Relaxed structures: Y2IrAl3

In Y2IrAl3, one Y atom in 12 was replaced by Ca, Sc or La. All runs used one cell of 36 atoms, in which the atoms and the lattice relaxed.

Y2IrAl3 (P63/mmc), relaxed in r2SCAN:
{"group": "P6_3/mmc", "cell": {"a": 5.514, "c": 8.69}, "sites": [["Al", "6h", 0.1626, 0.3251, 0.25], ["Ir", "2a", 0, 0, 0], ["Y", "4f", "1/3", "2/3", 0.5531]]}

Y2IrAl3 (P63/mmc), relaxed in PBEsol:
{"group": "P6_3/mmc", "cell": {"a": 5.485, "c": 8.612}, "sites": [["Al", "6h", 0.1631, 0.3261, 0.75], ["Ir", "2a", 0, 0, 0], ["Y", "4f", "1/3", "2/3", 0.0528]]}

Y2IrAl3 (P63/mmc), relaxed in r2SCAN+SOC:
{"group": "P6_3/mmc", "cell": {"a": 5.513, "c": 8.689}, "sites": [["Al", "6h", 0.1626, 0.3251, 0.75], ["Ir", "2a", 0, 0, 0], ["Y", "4f", "1/3", "2/3", 0.0531]]}

Y2IrAl3 (P63/mmc), relaxed in HSE06:
{"group": "P6_3/mmc", "cell": {"a": 5.526, "c": 8.638}, "sites": [["Al", "6h", 0.1617, 0.3234, 0.75], ["Ir", "2a", 0, 0, 0], ["Y", "4f", "1/3", "2/3", 0.0498]]}

Y2IrAl3 (P63/mmc), relaxed in HSEsol:
{"group": "P6_3/mmc", "cell": {"a": 5.49, "c": 8.582}, "sites": [["Al", "6h", 0.1618, 0.3235, 0.75], ["Ir", "2a", 0, 0, 0], ["Y", "4f", "1/3", "2/3", 0.0495]]}

Ca substituting for Y in Y2IrAl3 (P63/mmc), 1 in 12, relaxed in r2SCAN:
{"group": "R3", "cell": {"a": 9.56, "c": 26.041}, "sites": [["Al", "9b", 0.0001, 0.5035, 0.0833], ["Al", "9b", 0.0001, 0.8285, 0.9165], ["Al", "9b", 0.0002, 0.8295, 0.2497], ["Al", "9b", 0.0027, 0.5062, 0.4168], ["Al", "9b", 0.1624, 0.667, 0.2499], ["Al", "9b", 0.1636, 0.8275, 0.0834], ["Ca", "3a", 0, 0, 0.0193], ["Ir", "9b", 0.0009, 0.6675, 0.1665], ["Ir", "9b", 0.0034, 0.67, 0.3333], ["Y", "3a", 0, 0, 0.1482], ["Y", "3a", 0, 0, 0.351], ["Y", "3a", 0, 0, 0.4826], ["Y", "3a", 0, 0, 0.6844], ["Y", "3a", 0, 0, 0.8163], ["Y", "9b", 0, 0.3337, 0.5176], ["Y", "9b", 0.0032, 0.3365, 0.6489]]}

Ca substituting for Y in Y2IrAl3 (P63/mmc), 1 in 12, relaxed in PBEsol:
{"group": "R3", "cell": {"a": 9.509, "c": 25.824}, "sites": [["Al", "9b", 0, 0.8289, 0.2499], ["Al", "9b", 0.0001, 0.503, 0.4167], ["Al", "9b", 0.0003, 0.8299, 0.5831], ["Al", "9b", 0.0025, 0.5055, 0.7502], ["Al", "9b", 0.1631, 0.667, 0.5832], ["Al", "9b", 0.164, 0.8282, 0.4168], ["Ca", "3a", 0, 0, 0.3525], ["Ir", "9b", 0.0001, 0.6632, 0.3333], ["Ir", "9b", 0.0008, 0.6674, 0.4998], ["Y", "3a", 0, 0, 0.0176], ["Y", "3a", 0, 0, 0.1498], ["Y", "3a", 0, 0, 0.482], ["Y", "3a", 0, 0, 0.6841], ["Y", "3a", 0, 0, 0.816], ["Y", "9b", 0.0001, 0.3336, 0.8508], ["Y", "9b", 0.003, 0.3363, 0.9823]]}

Ca substituting for Y in Y2IrAl3 (P63/mmc), 1 in 12, relaxed in HSE06:
{"group": "R3", "cell": {"a": 9.578, "c": 25.901}, "sites": [["Al", "9b", 0.0001, 0.5042, 0.0833], ["Al", "9b", 0.0001, 0.8281, 0.9165], ["Al", "9b", 0.0003, 0.8287, 0.2497], ["Al", "9b", 0.0032, 0.5074, 0.4169], ["Al", "9b", 0.1617, 0.6671, 0.2499], ["Al", "9b", 0.163, 0.8264, 0.0835], ["Ca", "3a", 0, 0, 0.019], ["Ir", "9b", 0.001, 0.6676, 0.1665], ["Ir", "9b", 0.0037, 0.6703, 0.3332], ["Y", "3a", 0, 0, 0.1491], ["Y", "3a", 0, 0, 0.35], ["Y", "3a", 0, 0, 0.4836], ["Y", "3a", 0, 0, 0.6835], ["Y", "3a", 0, 0, 0.8173], ["Y", "9b", 0, 0.3337, 0.5165], ["Y", "9b", 0.0036, 0.3369, 0.6499]]}

Ca substituting for Y in Y2IrAl3 (P63/mmc), 1 in 12, relaxed in HSEsol:
{"group": "R3", "cell": {"a": 9.516, "c": 25.731}, "sites": [["Al", "9b", 0.0001, 0.5042, 0.0833], ["Al", "9b", 0.0001, 0.8282, 0.9166], ["Al", "9b", 0.0002, 0.8287, 0.2497], ["Al", "9b", 0.0031, 0.5072, 0.4169], ["Al", "9b", 0.1617, 0.667, 0.2499], ["Al", "9b", 0.163, 0.8265, 0.0834], ["Ca", "3a", 0, 0, 0.0189], ["Ir", "9b", 0.001, 0.6676, 0.1665], ["Ir", "9b", 0.0035, 0.6701, 0.3332], ["Y", "3a", 0, 0, 0.1492], ["Y", "3a", 0, 0, 0.3499], ["Y", "3a", 0, 0, 0.4836], ["Y", "3a", 0, 0, 0.6834], ["Y", "3a", 0, 0, 0.8174], ["Y", "9b", 0.0001, 0.3337, 0.5164], ["Y", "9b", 0.0035, 0.3368, 0.6499]]}

Sc substituting for Y in Y2IrAl3 (P63/mmc), 1 in 12, relaxed in r2SCAN:
{"group": "R3", "cell": {"a": 9.517, "c": 26.029}, "sites": [["Al", "9b", 0, 0.8317, 0.251], ["Al", "9b", 0.0006, 0.8292, 0.9167], ["Al", "9b", 0.0025, 0.505, 0.083], ["Al", "9b", 0.162, 0.8286, 0.7496], ["Al", "9b", 0.1627, 0.6673, 0.25], ["Al", "9b", 0.1643, 0.8285, 0.083], ["Ir", "9b", 0.0002, 0.6674, 0.4998], ["Ir", "9b", 0.0035, 0.6667, 0.0001], ["Sc", "3a", 0, 0, 0.3523], ["Y", "3a", 0, 0, 0.0176], ["Y", "3a", 0, 0, 0.1491], ["Y", "3a", 0, 0, 0.4815], ["Y", "3a", 0, 0, 0.6842], ["Y", "3a", 0, 0, 0.8154], ["Y", "9b", 0, 0.3301, 0.3158], ["Y", "9b", 0.0003, 0.3337, 0.8511]]}

Sc substituting for Y in Y2IrAl3 (P63/mmc), 1 in 12, relaxed in PBEsol:
{"group": "R3", "cell": {"a": 9.469, "c": 25.799}, "sites": [["Al", "9b", 0.0001, 0.5042, 0.9171], ["Al", "9b", 0.0006, 0.8299, 0.75], ["Al", "9b", 0.0022, 0.5042, 0.5836], ["Al", "9b", 0.163, 0.6672, 0.0833], ["Al", "9b", 0.1646, 0.8289, 0.5836], ["Al", "9b", 0.1653, 0.6667, 0.7491], ["Ir", "9b", 0, 0.6701, 0.9999], ["Ir", "9b", 0.0005, 0.6667, 0.5002], ["Sc", "3a", 0, 0, 0.9813], ["Y", "3a", 0, 0, 0.1841], ["Y", "3a", 0, 0, 0.3158], ["Y", "3a", 0, 0, 0.5178], ["Y", "3a", 0, 0, 0.6492], ["Y", "3a", 0, 0, 0.8518], ["Y", "9b", 0, 0.3301, 0.0175], ["Y", "9b", 0.0003, 0.3335, 0.8157]]}

Sc substituting for Y in Y2IrAl3 (P63/mmc), 1 in 12, relaxed in HSE06:
{"group": "R3", "cell": {"a": 9.535, "c": 25.887}, "sites": [["Al", "9b", 0.0001, 0.8311, 0.2508], ["Al", "9b", 0.0007, 0.8283, 0.9167], ["Al", "9b", 0.0024, 0.5057, 0.0831], ["Al", "9b", 0.1612, 0.8278, 0.7496], ["Al", "9b", 0.1619, 0.6675, 0.25], ["Al", "9b", 0.1634, 0.8278, 0.0831], ["Ir", "9b", 0.0004, 0.6675, 0.4998], ["Ir", "9b", 0.0041, 0.6668, 0.0001], ["Sc", "3a", 0, 0, 0.3516], ["Y", "3a", 0, 0, 0.0165], ["Y", "3a", 0, 0, 0.1502], ["Y", "3a", 0, 0, 0.4825], ["Y", "3a", 0, 0, 0.683], ["Y", "3a", 0, 0, 0.8164], ["Y", "9b", 0, 0.33, 0.3168], ["Y", "9b", 0.0004, 0.3336, 0.85]]}

Sc substituting for Y in Y2IrAl3 (P63/mmc), 1 in 12, relaxed in HSEsol:
{"group": "R3", "cell": {"a": 9.474, "c": 25.717}, "sites": [["Al", "9b", 0.0001, 0.8311, 0.2508], ["Al", "9b", 0.0007, 0.8284, 0.9167], ["Al", "9b", 0.0024, 0.5056, 0.0831], ["Al", "9b", 0.1612, 0.8278, 0.7496], ["Al", "9b", 0.1619, 0.6675, 0.25], ["Al", "9b", 0.1635, 0.8279, 0.0831], ["Ir", "9b", 0.0003, 0.6674, 0.4998], ["Ir", "9b", 0.0041, 0.6668, 0.0001], ["Sc", "3a", 0, 0, 0.3515], ["Y", "3a", 0, 0, 0.0164], ["Y", "3a", 0, 0, 0.1503], ["Y", "3a", 0, 0, 0.4827], ["Y", "3a", 0, 0, 0.6829], ["Y", "3a", 0, 0, 0.8165], ["Y", "9b", 0, 0.3302, 0.3169], ["Y", "9b", 0.0004, 0.3336, 0.8499]]}

La substituting for Y in Y2IrAl3 (P63/mmc), 1 in 12, relaxed in r2SCAN:
{"group": "R3", "cell": {"a": 9.581, "c": 26.114}, "sites": [["Al", "9b", 0.0001, 0.8256, 0.9153], ["Al", "9b", 0.0002, 0.5026, 0.0839], ["Al", "9b", 0.0017, 0.8311, 0.2499], ["Al", "9b", 0.0033, 0.5068, 0.4172], ["Al", "9b", 0.1636, 0.8268, 0.0839], ["Al", "9b", 0.164, 0.6684, 0.2501], ["Ir", "9b", 0, 0.6607, 0.9999], ["Ir", "9b", 0, 0.6669, 0.5002], ["La", "3a", 0, 0, 0.0153], ["Y", "3a", 0, 0, 0.1484], ["Y", "3a", 0, 0, 0.3512], ["Y", "3a", 0, 0, 0.4827], ["Y", "3a", 0, 0, 0.6846], ["Y", "3a", 0, 0, 0.8154], ["Y", "9b", 0.0001, 0.3329, 0.9825], ["Y", "9b", 0.0001, 0.3334, 0.1847]]}

La substituting for Y in Y2IrAl3 (P63/mmc), 1 in 12, relaxed in PBEsol:
{"group": "R3", "cell": {"a": 9.525, "c": 25.894}, "sites": [["Al", "9b", 0, 0.8268, 0.9154], ["Al", "9b", 0.0002, 0.5023, 0.0839], ["Al", "9b", 0.0015, 0.8313, 0.2499], ["Al", "9b", 0.0028, 0.5059, 0.4172], ["Al", "9b", 0.1641, 0.8277, 0.0838], ["Al", "9b", 0.1644, 0.6682, 0.2501], ["Ir", "9b", 0, 0.6611, 0.9999], ["Ir", "9b", 0.0006, 0.6669, 0.1668], ["La", "3a", 0, 0, 0.0155], ["Y", "3a", 0, 0, 0.1487], ["Y", "3a", 0, 0, 0.351], ["Y", "3a", 0, 0, 0.4826], ["Y", "3a", 0, 0, 0.6844], ["Y", "3a", 0, 0, 0.8153], ["Y", "9b", 0, 0.3335, 0.1846], ["Y", "9b", 0.0001, 0.3326, 0.9826]]}

La substituting for Y in Y2IrAl3 (P63/mmc), 1 in 12, relaxed in r2SCAN+SOC:
{"group": "R3", "cell": {"a": 9.58, "c": 26.112}, "sites": [["Al", "9b", 0.0017, 0.8307, 0.4166], ["Al", "9b", 0.0035, 0.5065, 0.2495], ["Al", "9b", 0.1589, 0.6667, 0.7513], ["Al", "9b", 0.1631, 0.8265, 0.9162], ["Al", "9b", 0.1642, 0.8307, 0.2495], ["Al", "9b", 0.1644, 0.6683, 0.4168], ["Ir", "9b", 0, 0.6608, 0.0001], ["Ir", "9b", 0, 0.6669, 0.4998], ["La", "3a", 0, 0, 0.9847], ["Y", "3a", 0, 0, 0.1845], ["Y", "3a", 0, 0, 0.3155], ["Y", "3a", 0, 0, 0.5173], ["Y", "3a", 0, 0, 0.6488], ["Y", "3a", 0, 0, 0.8515], ["Y", "9b", 0, 0.3334, 0.1487], ["Y", "9b", 0.0004, 0.3336, 0.6841]]}

La substituting for Y in Y2IrAl3 (P63/mmc), 1 in 12, relaxed in HSE06:
{"group": "R3", "cell": {"a": 9.607, "c": 25.948}, "sites": [["Al", "9b", 0.0001, 0.5036, 0.7506], ["Al", "9b", 0.0019, 0.8303, 0.9165], ["Al", "9b", 0.0031, 0.5077, 0.0837], ["Al", "9b", 0.1574, 0.6667, 0.2489], ["Al", "9b", 0.1625, 0.826, 0.7504], ["Al", "9b", 0.1635, 0.6686, 0.9167], ["Ir", "9b", 0.0001, 0.6667, 0.8335], ["Ir", "9b", 0.0001, 0.6608, 0.6666], ["La", "3a", 0, 0, 0.6806], ["Y", "3a", 0, 0, 0.0169], ["Y", "3a", 0, 0, 0.1504], ["Y", "3a", 0, 0, 0.3503], ["Y", "3a", 0, 0, 0.4835], ["Y", "3a", 0, 0, 0.8166], ["Y", "9b", 0, 0.3335, 0.6503], ["Y", "9b", 0.0001, 0.3336, 0.5167]]}

La substituting for Y in Y2IrAl3 (P63/mmc), 1 in 12, relaxed in HSEsol:
{"group": "R3", "cell": {"a": 9.542, "c": 25.782}, "sites": [["Al", "9b", 0.0002, 0.5035, 0.0839], ["Al", "9b", 0.0019, 0.8304, 0.2499], ["Al", "9b", 0.003, 0.5076, 0.4171], ["Al", "9b", 0.1576, 0.6667, 0.5822], ["Al", "9b", 0.1625, 0.8261, 0.0838], ["Al", "9b", 0.1635, 0.6686, 0.2501], ["Ir", "9b", 0.0001, 0.6609, 0.9999], ["Ir", "9b", 0.0002, 0.6668, 0.1668], ["La", "3a", 0, 0, 0.0139], ["Y", "3a", 0, 0, 0.15], ["Y", "3a", 0, 0, 0.3501], ["Y", "3a", 0, 0, 0.4839], ["Y", "3a", 0, 0, 0.6835], ["Y", "3a", 0, 0, 0.8168], ["Y", "9b", 0, 0.333, 0.9837], ["Y", "9b", 0.0001, 0.3336, 0.85]]}
